Relaxed structures from a DFT study of Ru on Y's site in Y3Al5O12 (Ia-3d)

They can include metastable forms and reference structures, such as a clean host or a free molecule. Learned potentials proposed many of the starting structures, and made any amorphous part.

A periodic cell (Al20O48RuY11, net moment 1 μB), relaxed in HSE06:
80
Lattice="6.0052 6.0052 -6.0052 6.0052 6.0052 6.0052 6.0052 -6.0052 -6.0052" pbc="T T T"
O 11.775 0.642 -10.196
Al 10.593 0.01 -9.038
Al 9.023 2.987 -9.017
O 13.215 2.367 -8.572
O 9.412 1.193 -8.426
Al 11.973 3.012 -7.476
O 8.425 3.331 -7.234
O 7.79 -0.377 -6.618
O 6.611 -4.202 -6.397
O 11.388 1.789 -6.356
O 12.609 4.214 -6.359
Al 9.001 -1.518 -6.013
Al 12.003 0.007 -6
Y 9.001 1.487 -6.002
Al 9.016 4.491 -6.03
Y 15.034 4.511 -5.994
Al 6.053 5.991 -5.996
O 6.589 1.774 -5.681
O 7.807 5.632 -5.549
O 10.231 -0.387 -5.436
O 13.801 6.359 -5.393
O 8.392 -2.647 -4.786
O 14.417 2.653 -4.796
O 9.607 3.369 -4.8
Y 6.015 -3.027 -4.521
Al 5.996 2.975 -4.519
Y 11.994 3.017 -4.499
O 6.368 -0.604 -4.224
O 12.384 0.601 -4.228
O 11.599 5.404 -4.207
O 8.674 1.175 -3.629
O 15.428 4.804 -3.604
O 9.243 7.186 -3.547
O 4.774 2.377 -3.382
O 7.208 3.441 -3.38
O 13.23 8.396 -3.381
Y 4.502 0.001 -3.004
Al 7.508 -0.001 -3.016
Y 10.513 -0.004 -3.005
Al 3.015 3.004 -3.003
Al 8.96 3.008 -3.022
Al 10.434 5.978 -2.995
Y 13.514 6.002 -3.005
O 4.81 -2.404 -2.652
O 13.225 3.617 -2.651
Ru 7.527 6.335 -2.666
O 10.78 2.436 -2.644
O 8.636 -1.224 -2.403
O 2.629 1.209 -2.405
O 9.224 4.834 -2.37
O 6.381 0.598 -1.796
O 5.787 5.462 -1.83
O 11.609 6.586 -1.81
Y 6.038 3.001 -1.54
Al 12.007 3.012 -1.514
Y 12.019 9.016 -1.517
O 8.408 2.617 -1.202
O 3.617 3.371 -1.22
O 9.634 8.66 -1.216
O 4.233 -0.378 -0.626
O 10.238 0.36 -0.577
O 7.805 6.449 -0.639
O 11.394 4.211 -0.372
Al 5.996 0.001 -0.001
Y 2.971 1.466 -0.005
Al 9.014 1.491 0.006
Y 9 4.493 -0.018
Al 11.998 5.996 -0.017
Al 9.051 7.542 0.008
O 5.394 1.785 0.365
O 6.627 4.224 0.352
O 11.413 10.214 0.365
O 10.205 6.359 0.597
O 9.621 2.634 1.206
Al 6.015 2.997 1.482
O 8.645 4.785 2.396
O 4.787 3.579 2.613
Al 3.013 3.013 3.007
Al 7.508 5.995 3
O 6.348 5.383 4.181

A periodic cell (Al20O48RuY11, charge -1, net moment 4 μB), relaxed in HSE06:
80
Lattice="6.0052 6.0052 -6.0052 6.0052 6.0052 6.0052 6.0052 -6.0052 -6.0052" pbc="T T T"
O 11.616 0.619 -10.246
Al 10.533 -0.001 -9.011
O 13.232 2.474 -8.627
O 9.375 1.211 -8.417
Al 12.01 3.013 -7.503
O 8.411 3.35 -7.225
O 7.805 -0.365 -6.617
O 6.616 -4.216 -6.383
O 11.396 1.801 -6.371
O 12.612 4.218 -6.358
Al 9.012 -1.507 -6.012
Al 6.006 -0.009 -6.007
Y 9.013 1.495 -6.009
Al 9.011 4.497 -6.02
Y 15.021 4.508 -6.007
Al 6.015 5.998 -5.995
O 6.606 1.785 -5.659
O 7.788 5.62 -5.483
O 10.221 -0.369 -5.404
O 13.809 6.369 -5.401
O 8.401 -2.63 -4.796
O 14.415 2.653 -4.791
O 9.623 3.367 -4.806
Y 6.021 -3.045 -4.492
Al 6.005 2.99 -4.512
Y 12.007 3.004 -4.499
O 6.377 -0.594 -4.214
O 12.361 0.612 -4.209
O 11.645 5.41 -4.219
O 8.661 1.202 -3.619
O 15.38 4.792 -3.599
O 9.409 7.241 -3.627
O 4.789 2.397 -3.373
O 7.228 3.526 -3.389
O 13.216 8.398 -3.371
Y 4.503 -0.001 -3.008
Al 7.519 0 -3.007
Y 10.512 -0.002 -3.006
Al 3.005 2.999 -2.996
Al 9.002 3.015 -3.012
Ru 7.509 6.012 -2.999
Al 10.488 6.004 -3.006
Y 13.511 6.004 -3.005
Al 9.003 8.995 -3
O 4.789 -2.4 -2.637
O 10.801 2.396 -2.637
O 13.218 3.61 -2.639
O 8.659 -1.204 -2.393
O 2.633 1.207 -2.41
O 9.406 4.77 -2.385
O 6.378 0.593 -1.799
O 5.607 5.384 -1.769
O 11.646 6.598 -1.794
Y 6.024 3.045 -1.523
Al 12.008 3.006 -1.499
Y 12.007 9.006 -1.51
O 8.402 2.627 -1.215
O 3.595 3.35 -1.209
O 9.624 8.644 -1.205
O 4.223 -0.37 -0.609
O 10.22 0.367 -0.609
O 7.788 6.39 -0.531
O 11.421 4.209 -0.353
Al 6.006 0.008 -0.006
Y 2.987 1.48 0.04
Al 9.013 1.505 0.001
Y 8.995 4.523 -0.045
Al 6.014 6.011 -0.014
Al 9.012 7.513 0.008
O 5.416 1.796 0.345
O 6.616 4.214 0.37
O 11.399 10.209 0.363
O 10.228 6.374 0.602
O 9.6 2.652 1.204
Al 6.004 2.998 1.492
O 8.638 4.796 2.406
O 4.795 3.607 2.63
Al 9.009 3.003 2.99
Al 7.497 6.004 3
O 6.356 5.39 4.203

A periodic cell (Al20O48RuY11, charge -2, net moment 1 μB), relaxed in HSE06:
80
Lattice="6.0052 6.0052 -6.0052 6.0052 6.0052 6.0052 6.0052 -6.0052 -6.0052" pbc="T T T"
O 11.531 0.684 -10.32
Al 10.561 0.033 -9.047
O 13.223 2.563 -8.628
O 9.369 1.215 -8.427
Al 12.004 3.022 -7.5
O 8.402 3.342 -7.224
O 7.796 -0.362 -6.625
O 6.631 -4.209 -6.399
O 11.379 1.817 -6.356
O 12.616 4.22 -6.347
Al 9 -1.507 -6.016
Al 11.963 0.013 -5.959
Y 9.009 1.497 -6.023
Al 9.015 4.495 -6.027
Y 15.024 4.502 -6.007
Al 6.034 6.007 -5.974
O 6.597 1.785 -5.653
O 7.795 5.623 -5.567
O 10.191 -0.363 -5.375
O 13.825 6.356 -5.389
O 8.383 -2.61 -4.8
O 14.421 2.648 -4.789
O 9.639 3.352 -4.821
Y 6.021 -3.084 -4.476
Al 6.014 2.999 -4.51
Y 12.009 3.019 -4.501
O 6.364 -0.573 -4.217
O 12.359 0.631 -4.197
O 11.649 5.422 -4.219
O 9.488 7.316 -3.689
O 8.658 1.193 -3.636
O 15.397 4.797 -3.592
O 4.813 2.413 -3.363
O 7.288 3.524 -3.415
O 13.198 8.389 -3.355
Y 4.502 -0.005 -2.999
Al 7.515 -0.007 -3.008
Y 10.509 -0.018 -2.986
Al 3.021 3.008 -2.987
Al 9.055 2.955 -3.018
Al 10.458 6.042 -3.038
Y 13.512 6.001 -3
Al 8.979 8.975 -3.007
O 4.769 -2.397 -2.63
O 10.827 2.371 -2.641
O 13.222 3.62 -2.643
O 8.662 -1.191 -2.38
O 2.642 1.213 -2.431
O 9.499 4.705 -2.428
Ru 7.506 5.322 -2.321
O 6.384 0.581 -1.795
O 11.626 6.593 -1.796
O 5.513 5.429 -1.704
Al 12.019 3.011 -1.497
Y 6.055 3.06 -1.492
Y 11.999 9.008 -1.501
O 8.445 2.556 -1.231
O 3.587 3.347 -1.2
O 9.616 8.636 -1.203
O 4.24 -0.376 -0.608
O 10.228 0.344 -0.631
O 7.725 6.416 -0.522
O 11.425 4.201 -0.346
Y 8.958 4.493 -0.059
Al 6.016 0.01 -0.004
Al 9.041 1.478 0.014
Al 11.992 5.987 -0.007
Al 8.998 7.511 0.001
Y 2.987 1.47 0.079
O 5.45 1.795 0.34
O 6.567 4.231 0.445
O 11.401 10.208 0.369
O 10.2 6.365 0.587
O 9.564 2.66 1.205
Al 5.972 2.987 1.522
O 8.628 4.795 2.42
O 4.786 3.632 2.657
Al 8.997 3.004 2.99
Al 7.497 6.008 3.008
O 6.35 5.381 4.192

A periodic cell (Al20O48RuY11, charge -3), relaxed in HSE06:
80
Lattice="6.0052 6.0052 -6.0052 6.0052 6.0052 6.0052 6.0052 -6.0052 -6.0052" pbc="T T T"
O 11.531 0.69 -10.324
Al 10.58 0.036 -9.035
O 13.219 2.602 -8.64
O 9.371 1.22 -8.433
Al 12.004 3.022 -7.499
O 8.398 3.337 -7.221
O 7.802 -0.356 -6.632
O 6.627 -4.205 -6.404
O 11.366 1.821 -6.361
O 12.62 4.216 -6.342
Al 9.005 -1.501 -6.019
Al 11.98 0.004 -5.971
Y 9.018 1.498 -6.017
Al 9.014 4.494 -6.027
Y 15.028 4.505 -6.006
Al 6.037 6.009 -5.973
O 6.587 1.775 -5.671
O 7.8 5.636 -5.608
O 10.19 -0.362 -5.359
O 13.829 6.351 -5.383
O 8.387 -2.605 -4.804
O 14.432 2.666 -4.779
O 9.652 3.356 -4.825
Y 6.01 -3.075 -4.482
Al 6.014 2.987 -4.518
Y 12 3.012 -4.504
O 6.369 -0.568 -4.223
O 12.355 0.644 -4.189
O 11.647 5.429 -4.224
O 9.488 7.319 -3.695
O 8.662 1.185 -3.649
O 15.405 4.806 -3.59
O 7.302 3.482 -3.469
O 4.809 2.414 -3.371
O 13.194 8.383 -3.35
Y 4.504 0.002 -3.007
Al 7.518 -0.007 -3.009
Y 10.508 -0.012 -2.992
Al 3.027 3.015 -2.985
Al 9.037 2.967 -3.009
Al 10.439 6.031 -3.04
Y 13.512 6.005 -3.004
Al 8.976 8.974 -3.008
O 4.767 -2.396 -2.627
O 10.828 2.355 -2.643
O 13.216 3.627 -2.649
O 8.667 -1.185 -2.375
O 2.639 1.218 -2.437
O 9.543 4.672 -2.42
Ru 7.506 5.252 -2.25
O 6.384 0.556 -1.796
O 11.619 6.59 -1.805
O 5.469 5.421 -1.67
Al 12.013 3.014 -1.504
Y 6.109 3.108 -1.504
Y 11.995 9.007 -1.504
O 8.457 2.5 -1.239
O 3.564 3.349 -1.204
O 9.614 8.64 -1.199
O 4.241 -0.378 -0.608
O 10.237 0.336 -0.62
O 7.711 6.469 -0.48
O 11.449 4.204 -0.348
Y 8.904 4.503 -0.109
Al 6.016 0.015 -0.007
Al 9.052 1.472 0.026
Al 11.986 5.985 -0.014
Al 8.999 7.519 0.013
Y 2.998 1.478 0.071
O 5.449 1.791 0.342
O 11.403 10.205 0.365
O 6.556 4.24 0.501
O 10.204 6.371 0.587
O 9.564 2.659 1.21
Al 5.961 2.974 1.529
O 8.629 4.796 2.446
O 4.777 3.621 2.665
Al 8.997 3.007 2.986
Al 7.494 6.01 3.008
O 6.345 5.377 4.187

A periodic cell (Al20O48RuY11, charge -1, net moment 2 μB), relaxed in HSE06:
80
Lattice="6.0052 6.0052 -6.0052 6.0052 6.0052 6.0052 6.0052 -6.0052 -6.0052" pbc="T T T"
O 11.671 0.673 -10.244
Al 10.588 0.007 -9.03
Al 14.995 2.993 -9.002
O 13.232 2.511 -8.607
O 9.405 1.195 -8.42
Al 11.995 3.026 -7.493
O 8.416 3.333 -7.232
O 7.799 -0.369 -6.62
O 6.614 -4.205 -6.4
O 11.397 1.797 -6.373
O 12.606 4.223 -6.346
Al 9.011 -1.513 -6.022
Y 9.014 1.493 -6.011
Al 9.01 4.49 -6.03
Y 15.024 4.51 -6.002
Al 6.029 5.999 -5.994
O 6.6 1.778 -5.677
O 7.784 5.617 -5.561
O 10.238 -0.38 -5.447
O 13.804 6.366 -5.39
O 8.407 -2.634 -4.801
O 14.421 2.666 -4.785
O 9.622 3.37 -4.804
Y 6.028 -3.036 -4.497
Al 6.004 2.979 -4.52
Y 12.002 3.008 -4.499
O 6.38 -0.592 -4.216
O 12.355 0.617 -4.202
O 11.613 5.412 -4.205
O 8.677 1.181 -3.633
O 15.414 4.806 -3.596
O 9.271 7.173 -3.619
O 4.784 2.387 -3.38
O 7.232 3.443 -3.393
O 13.222 8.395 -3.374
Al 3.012 -3.01 -3.013
Y 4.504 -0.001 -3.006
Al 7.518 0 -3.008
Y 10.511 -0.001 -3.005
Al 3.016 3.009 -3
Al 8.985 3.016 -3.011
Al 10.436 5.985 -2.999
Y 13.513 6.004 -3.006
Ru 7.515 6.173 -2.842
O 4.788 -2.395 -2.64
O 10.792 2.417 -2.637
O 13.222 3.621 -2.644
O 8.663 -1.201 -2.389
O 2.629 1.212 -2.413
O 9.342 4.778 -2.335
O 6.382 0.59 -1.793
O 5.75 5.394 -1.839
O 11.616 6.594 -1.809
Y 6.046 3.023 -1.538
Al 12.008 3.018 -1.506
Y 12.008 9.005 -1.511
O 8.403 2.612 -1.204
O 3.612 3.362 -1.222
O 9.623 8.641 -1.208
O 4.227 -0.376 -0.618
O 10.228 0.367 -0.593
O 7.789 6.409 -0.482
O 11.415 4.214 -0.356
Al 5.995 0.004 0.003
Y 2.965 1.467 0.016
Al 9.014 1.5 0.012
Y 8.987 4.517 -0.033
Al 6.027 6.013 -0.011
Al 12.005 5.997 -0.009
Al 9.026 7.523 0.025
O 5.399 1.783 0.356
O 6.61 4.208 0.366
O 11.398 10.21 0.365
O 10.23 6.371 0.607
O 9.604 2.65 1.209
Al 6.005 2.988 1.487
O 8.636 4.793 2.409
O 4.778 3.564 2.621
Al 7.498 6.003 3.002
O 6.341 5.376 4.183

A periodic cell (Al20O48RuY11, charge +1, net moment 2 μB), relaxed in HSE06:
80
Lattice="6.0052 6.0052 -6.0052 6.0052 6.0052 6.0052 6.0052 -6.0052 -6.0052" pbc="T T T"
O 11.846 0.475 -10.171
Al 9.026 -2.982 -9.002
Al 10.593 -0.014 -8.973
Al 14.942 3.009 -8.977
O 13.195 2.564 -8.638
O 9.437 1.198 -8.408
Al 11.994 3.034 -7.489
O 8.413 3.353 -7.22
O 7.793 -0.355 -6.62
O 11.419 1.795 -6.369
O 6.617 -4.234 -6.348
O 12.59 4.238 -6.333
Al 9.016 -1.489 -6.015
Y 9.029 1.492 -6.028
Al 9.072 4.451 -6.021
Y 14.994 4.518 -6.012
Al 11.995 6.014 -5.987
O 6.602 1.789 -5.657
O 10.254 -0.361 -5.457
O 13.79 6.39 -5.396
O 7.822 5.54 -5.322
O 8.419 -2.622 -4.806
O 14.435 2.676 -4.773
O 9.633 3.339 -4.787
Al 5.944 2.989 -4.558
Y 6.045 -2.961 -4.469
Y 12.031 2.997 -4.495
O 6.382 -0.606 -4.212
O 12.355 0.623 -4.18
O 11.596 5.43 -4.195
O 8.628 1.223 -3.606
O 15.431 4.814 -3.581
O 9.13 7.125 -3.603
O 7.192 3.688 -3.469
O 4.819 2.405 -3.353
O 13.228 8.395 -3.358
Ru 7.511 5.665 -3.347
Al 3.017 -3.005 -3.004
Y 4.507 0.001 -3.003
Al 7.5 0.002 -2.988
Y 10.509 -0.006 -3.013
Al 9.036 2.961 -3.013
Al 10.429 6.04 -3.017
Y 13.515 6.007 -3.004
O 4.771 -2.368 -2.624
O 10.795 2.432 -2.617
O 13.235 3.613 -2.622
O 9.179 4.841 -2.529
O 8.667 -1.173 -2.38
O 2.644 1.225 -2.387
O 5.879 5.403 -1.879
O 6.366 0.618 -1.779
O 11.584 6.606 -1.807
Y 6.024 2.998 -1.48
Al 12.023 3.006 -1.482
Y 11.993 8.986 -1.512
O 8.399 2.661 -1.234
O 3.641 3.384 -1.213
O 9.602 8.647 -1.21
O 4.19 -0.347 -0.599
O 10.227 0.389 -0.571
O 11.386 4.226 -0.38
O 7.826 6.376 -0.448
Al 11.984 -0.008 -0.043
Y 2.986 1.525 -0.008
Al 8.997 1.523 0.002
Y 8.97 4.538 0.039
Al 6.077 6.036 0.001
Al 11.998 6.006 -0.004
Al 9.025 7.525 0.027
O 11.388 10.228 0.334
O 5.368 1.792 0.381
O 6.597 4.203 0.38
O 10.243 6.384 0.632
O 9.636 2.625 1.222
Al 6 2.994 1.513
O 8.634 4.798 2.395
O 4.761 3.55 2.641
Al 7.515 6.021 3.002
O 6.386 5.406 4.224

A periodic cell (Al20O48RuY11, charge +3), relaxed in HSE06:
80
Lattice="6.0052 6.0052 -6.0052 6.0052 6.0052 6.0052 6.0052 -6.0052 -6.0052" pbc="T T T"
O 11.873 0.445 -10.1
Al 10.527 -0.01 -8.993
Al 9.03 2.999 -8.994
O 13.176 2.155 -8.657
O 9.414 1.203 -8.399
Al 11.986 2.933 -7.493
O 8.424 3.389 -7.189
O 7.777 -0.359 -6.6
O 12.597 4.184 -6.394
O 6.605 -4.231 -6.343
O 11.411 1.755 -6.339
Al 8.995 -1.497 -5.997
Al 12.005 0.009 -5.977
Y 8.989 1.5 -6.001
Y 14.997 4.51 -6.01
Al 11.991 5.991 -6.004
Al 9.032 4.492 -5.94
O 6.591 1.823 -5.62
O 10.231 -0.37 -5.43
O 13.782 6.366 -5.412
O 7.84 5.656 -5.17
O 8.41 -2.665 -4.775
O 14.429 2.617 -4.828
O 9.609 3.34 -4.76
Y 6.023 -2.93 -4.53
Y 12.031 3 -4.503
Al 5.983 3.075 -4.521
O 6.354 -0.611 -4.23
O 12.418 0.583 -4.236
O 11.606 5.396 -4.207
O 8.602 1.234 -3.587
O 15.416 4.801 -3.614
O 4.839 2.418 -3.358
O 7.175 3.859 -3.366
O 9.151 7.105 -3.448
O 13.244 8.412 -3.365
Al 9.009 -2.967 -2.992
Y 4.505 0.002 -3.005
Al 7.476 0.004 -3.004
Y 10.51 0.005 -3.002
Al 3.022 3.009 -3.022
Al 9.005 2.979 -3.016
Ru 7.508 6.016 -2.998
Al 10.494 5.994 -2.995
Y 13.513 6.008 -3.006
O 4.839 -2.414 -2.651
O 10.785 2.43 -2.633
O 13.242 3.598 -2.644
O 9.159 4.889 -2.521
O 8.604 -1.224 -2.423
O 2.656 1.227 -2.393
O 5.854 5.522 -1.88
O 6.353 0.614 -1.78
O 11.61 6.617 -1.799
Y 6.024 2.945 -1.479
Al 12.023 2.994 -1.507
Y 12.032 9.014 -1.506
O 9.609 8.68 -1.251
O 8.404 2.659 -1.231
O 3.644 3.412 -1.219
O 7.844 6.369 -0.867
O 4.173 -0.353 -0.592
O 10.237 0.372 -0.569
O 11.37 4.221 -0.408
Y 2.987 1.527 -0.074
Al 9.034 7.525 -0.074
Al 8.997 1.498 -0.008
Al 11.992 6.024 -0.007
Y 8.992 4.48 0.06
O 6.612 4.235 0.344
O 11.413 10.257 0.33
O 5.362 1.789 0.402
O 10.175 6.361 0.584
O 9.654 2.599 1.214
Al 6.021 3.01 1.503
O 8.664 4.782 2.389
O 4.782 3.572 2.63
Al 7.54 6.006 2.997
O 6.414 5.426 4.227
Al 6.016 5.992 5.974

A periodic cell (Al20O48RuY11, charge +3, net moment 2 μB), relaxed in DD-RSH-CAM:
80
Lattice="6.0052 6.0052 -6.0052 6.0052 6.0052 6.0052 6.0052 -6.0052 -6.0052" pbc="T T T"
O 12.114 0.611 -9.825
Al 9.04 2.941 -9.011
Al 10.598 -0.034 -8.948
O 13.244 2.28 -8.451
O 9.447 1.158 -8.428
Al 11.905 3.003 -7.415
O 8.465 3.298 -7.246
O 7.772 -0.398 -6.631
O 6.537 -4.246 -6.371
O 11.359 1.759 -6.327
O 12.579 4.193 -6.341
Al 8.973 -1.546 -6.029
Y 8.972 1.46 -6.022
Al 9.017 4.465 -6.038
Y 15.043 4.506 -5.984
Al 11.993 5.981 -6.013
Al 11.94 -0.025 -5.92
O 6.552 1.745 -5.69
O 7.802 5.625 -5.644
O 10.213 -0.429 -5.459
O 13.813 6.338 -5.42
O 8.388 -2.674 -4.781
O 14.449 2.649 -4.798
O 9.543 3.349 -4.767
Y 6.035 -2.925 -4.555
Al 6 2.955 -4.525
Y 11.981 3.009 -4.484
O 6.342 -0.639 -4.245
O 12.397 0.563 -4.247
O 11.542 5.409 -4.193
O 8.656 1.074 -3.654
O 15.484 4.797 -3.58
O 9.111 7.211 -3.485
O 4.777 2.361 -3.387
O 7.213 3.352 -3.365
O 13.251 8.367 -3.385
Al 8.903 2.778 -3.087
Al 7.482 -0.07 -3.03
Y 10.509 -0.056 -3.042
Y 4.503 -0.012 -3
Al 3.022 2.98 -3.012
Y 13.513 5.97 -3.02
Al 10.423 6.053 -3.018
O 4.85 -2.456 -2.673
O 10.738 2.435 -2.66
O 13.212 3.569 -2.652
Ru 7.506 6.401 -2.589
O 8.624 -1.266 -2.423
O 2.622 1.178 -2.421
O 8.909 5.18 -2.363
O 6.388 0.564 -1.81
O 5.904 5.515 -1.78
O 11.577 6.574 -1.827
Y 6.057 2.888 -1.535
Al 11.977 2.975 -1.525
Y 12.052 8.972 -1.524
O 8.475 2.621 -1.226
O 3.609 3.359 -1.233
O 9.656 8.665 -1.23
O 7.768 6.542 -0.695
O 4.235 -0.403 -0.625
O 10.278 0.324 -0.555
O 11.362 4.195 -0.408
Y 2.956 1.447 -0.096
Al 9.042 1.461 -0.012
Al 11.98 5.984 -0.043
Al 9.112 7.577 0.016
Y 8.979 4.438 0.093
O 6.628 4.211 0.346
O 5.403 1.752 0.373
O 11.475 10.228 0.363
O 10.167 6.319 0.562
O 9.66 2.577 1.209
Al 6.045 2.962 1.473
O 8.673 4.746 2.378
O 4.805 3.53 2.591
Al 3.081 3.07 2.992
Al 7.535 5.962 2.952
O 6.36 5.338 4.093
Al 6.11 5.905 5.798

A periodic cell (Al20O48RuY11, charge +1), relaxed in DD-RSH-CAM:
80
Lattice="6.0052 6.0052 -6.0052 6.0052 6.0052 6.0052 6.0052 -6.0052 -6.0052" pbc="T T T"
O 11.825 0.559 -10.19
Al 10.594 0 -9.029
O 13.214 2.58 -8.64
O 9.438 1.192 -8.423
Al 12 3.029 -7.495
O 8.429 3.354 -7.205
O 7.799 -0.351 -6.599
O 6.623 -4.225 -6.365
O 11.45 1.776 -6.382
O 12.57 4.23 -6.333
Al 9.022 -1.493 -6.016
Y 9.034 1.492 -6.032
Al 9.038 4.461 -5.987
Y 14.999 4.517 -6.007
Al 11.985 6.009 -5.982
O 6.585 1.805 -5.656
O 10.262 -0.359 -5.488
O 13.787 6.377 -5.408
O 7.768 5.525 -5.29
O 8.443 -2.633 -4.8
O 14.454 2.675 -4.781
O 9.637 3.343 -4.782
Y 6.038 -2.977 -4.483
Al 5.977 3.023 -4.548
Y 12.028 3 -4.492
O 6.383 -0.583 -4.209
O 12.354 0.612 -4.161
O 11.603 5.425 -4.189
O 9.091 6.985 -3.665
O 8.635 1.235 -3.585
O 15.422 4.82 -3.586
O 7.247 3.716 -3.482
O 4.843 2.434 -3.356
O 13.22 8.416 -3.355
Ru 7.508 5.71 -3.295
Al 3.015 -2.999 -3.002
Al 8.93 -2.944 -2.97
Y 4.504 -0.005 -3.01
Al 7.499 0.018 -2.992
Y 10.513 0.028 -2.976
Al 3.031 3.026 -3.002
Al 9.04 2.984 -3.003
Al 10.427 5.985 -3.005
Y 13.513 6.008 -3.001
O 4.78 -2.392 -2.633
O 10.798 2.446 -2.611
O 13.238 3.601 -2.633
O 8.67 -1.153 -2.391
O 2.655 1.225 -2.41
O 9.198 4.822 -2.447
O 5.921 5.344 -2.02
O 6.355 0.594 -1.78
O 11.581 6.591 -1.813
Y 6.032 2.984 -1.492
Al 12.032 3.013 -1.487
Y 11.986 8.985 -1.511
O 8.394 2.644 -1.224
O 3.622 3.381 -1.215
O 9.571 8.634 -1.23
O 4.167 -0.352 -0.57
O 10.224 0.393 -0.554
O 11.419 4.22 -0.37
O 7.806 6.376 -0.436
Al 11.981 0 -0.017
Y 2.977 1.513 -0.021
Al 8.99 1.517 0.01
Y 8.978 4.528 0.024
Al 12 6.008 0.002
Al 9.02 7.52 0.022
Al 6.085 6.038 0.051
O 11.384 10.233 0.341
O 5.388 1.791 0.377
O 6.575 4.209 0.367
O 10.234 6.377 0.608
O 9.601 2.636 1.216
Al 5.993 2.996 1.508
O 8.632 4.8 2.416
O 4.753 3.525 2.642
Al 7.517 6.018 3.018
O 6.383 5.426 4.236

A periodic cell (Al20O48RuY11, net moment 1 μB), relaxed in DD-RSH-CAM:
80
Lattice="6.0052 6.0052 -6.0052 6.0052 6.0052 6.0052 6.0052 -6.0052 -6.0052" pbc="T T T"
O 11.771 0.639 -10.205
Al 10.6 0.015 -9.04
Al 9.022 2.986 -9.018
O 13.208 2.376 -8.561
O 9.411 1.19 -8.446
Al 11.968 3.013 -7.47
O 8.439 3.326 -7.235
O 7.794 -0.375 -6.606
O 6.597 -4.198 -6.399
O 12.59 4.214 -6.355
O 11.399 1.796 -6.345
Al 8.998 -1.521 -6.013
Al 11.997 0.01 -5.995
Y 9.003 1.487 -6.002
Al 9.017 4.49 -6.039
Y 15.036 4.512 -5.99
Al 6.056 5.991 -5.998
O 6.575 1.773 -5.686
O 7.809 5.634 -5.6
O 10.226 -0.388 -5.452
O 13.803 6.356 -5.403
O 8.408 -2.654 -4.785
O 14.435 2.656 -4.795
O 9.591 3.368 -4.804
Y 6.015 -3.029 -4.518
Al 5.995 2.968 -4.521
Y 11.991 3.02 -4.497
O 6.368 -0.589 -4.222
O 12.383 0.586 -4.227
O 11.593 5.42 -4.202
O 8.68 1.169 -3.618
O 15.434 4.808 -3.588
O 9.235 7.19 -3.513
O 4.774 2.39 -3.381
O 7.206 3.396 -3.378
O 13.227 8.409 -3.379
Y 4.505 -0.002 -3.006
Al 7.509 -0.001 -3.018
Y 10.512 -0.004 -3.006
Al 3.016 3.003 -3.003
Al 8.956 3.007 -3.022
Al 10.426 5.976 -2.99
Y 13.515 6 -3.008
O 13.224 3.608 -2.654
Ru 7.526 6.343 -2.655
O 4.81 -2.418 -2.65
O 10.784 2.452 -2.644
O 8.637 -1.223 -2.418
O 2.629 1.205 -2.42
O 9.226 4.828 -2.372
O 6.382 0.584 -1.799
O 5.794 5.495 -1.825
O 11.611 6.565 -1.813
Y 6.041 2.99 -1.539
Al 12.01 3.016 -1.515
Y 12.018 9.015 -1.517
O 8.421 2.615 -1.199
O 3.598 3.368 -1.219
O 9.622 8.671 -1.209
O 4.235 -0.376 -0.613
O 10.234 0.36 -0.562
O 7.813 6.458 -0.625
O 11.407 4.209 -0.37
Al 5.995 0.002 -0.002
Y 2.969 1.467 -0.018
Al 9.011 1.49 0.008
Y 8.999 4.494 -0.02
Al 11.999 5.996 -0.017
Al 9.056 7.548 0.011
O 6.61 4.226 0.347
O 5.413 1.786 0.363
O 11.429 10.21 0.364
O 10.205 6.36 0.584
O 9.609 2.636 1.204
Al 6.018 2.998 1.48
O 8.647 4.787 2.411
O 4.791 3.562 2.612
Al 3.018 3.017 3.011
Al 7.507 5.993 3
O 6.34 5.393 4.173

A periodic cell (Al20O48RuY11, charge -1, net moment 4 μB), relaxed in DD-RSH-CAM:
80
Lattice="6.0052 6.0052 -6.0052 6.0052 6.0052 6.0052 6.0052 -6.0052 -6.0052" pbc="T T T"
O 11.62 0.605 -10.245
Al 10.536 -0.001 -9.011
O 13.228 2.497 -8.63
O 9.375 1.207 -8.432
Al 12.01 3.016 -7.501
O 8.425 3.347 -7.224
O 7.806 -0.364 -6.603
O 6.6 -4.212 -6.38
O 11.413 1.803 -6.369
O 12.598 4.218 -6.354
Al 9.012 -1.506 -6.012
Y 9.014 1.495 -6.011
Al 9.011 4.495 -6.023
Y 15.019 4.509 -6.004
Al 6.017 5.998 -5.997
O 6.591 1.785 -5.663
O 7.793 5.625 -5.507
O 10.218 -0.367 -5.417
O 13.811 6.368 -5.413
O 8.416 -2.632 -4.799
O 14.43 2.656 -4.792
O 9.607 3.363 -4.809
Y 6.023 -3.048 -4.491
Al 6.005 2.987 -4.515
Y 12.007 3.006 -4.503
O 6.372 -0.579 -4.214
O 12.361 0.598 -4.203
O 11.647 5.426 -4.213
O 8.66 1.196 -3.606
O 15.381 4.797 -3.585
O 9.403 7.24 -3.612
O 4.791 2.413 -3.371
O 7.222 3.503 -3.386
O 13.215 8.412 -3.368
Y 4.506 0 -3.005
Al 7.513 -0.001 -3.006
Y 10.509 -0.001 -3.006
Al 3.005 3.002 -2.997
Al 8.999 3.013 -3.012
Ru 7.508 6.011 -3
Al 10.485 6.004 -3.006
Y 13.515 6.005 -3.006
Al 9.001 8.997 -3
O 4.791 -2.414 -2.641
O 10.804 2.411 -2.641
O 13.215 3.597 -2.643
O 8.66 -1.199 -2.406
O 2.637 1.207 -2.427
O 9.401 4.771 -2.4
O 6.373 0.578 -1.798
O 5.613 5.398 -1.771
O 11.646 6.582 -1.799
Y 6.023 3.045 -1.52
Al 12.009 3.005 -1.501
Y 12.008 9.004 -1.509
O 8.416 2.63 -1.212
O 3.581 3.351 -1.207
O 9.608 8.646 -1.202
O 4.22 -0.366 -0.592
O 10.218 0.365 -0.595
O 7.793 6.385 -0.507
O 11.434 4.206 -0.352
Al 6.006 0.008 -0.003
Y 2.989 1.485 0.041
Al 9.012 1.504 0.001
Y 8.993 4.518 -0.047
Al 6.015 6.01 -0.013
Al 12.011 5.996 -0.004
Al 9.011 7.514 0.011
O 5.43 1.798 0.346
O 6.6 4.211 0.369
O 11.414 10.206 0.358
O 10.225 6.369 0.586
O 9.587 2.653 1.201
Al 6.004 2.998 1.495
O 8.644 4.796 2.421
O 4.798 3.593 2.635
Al 9.011 3.001 2.991
Al 7.503 6.004 3
O 6.355 5.404 4.196
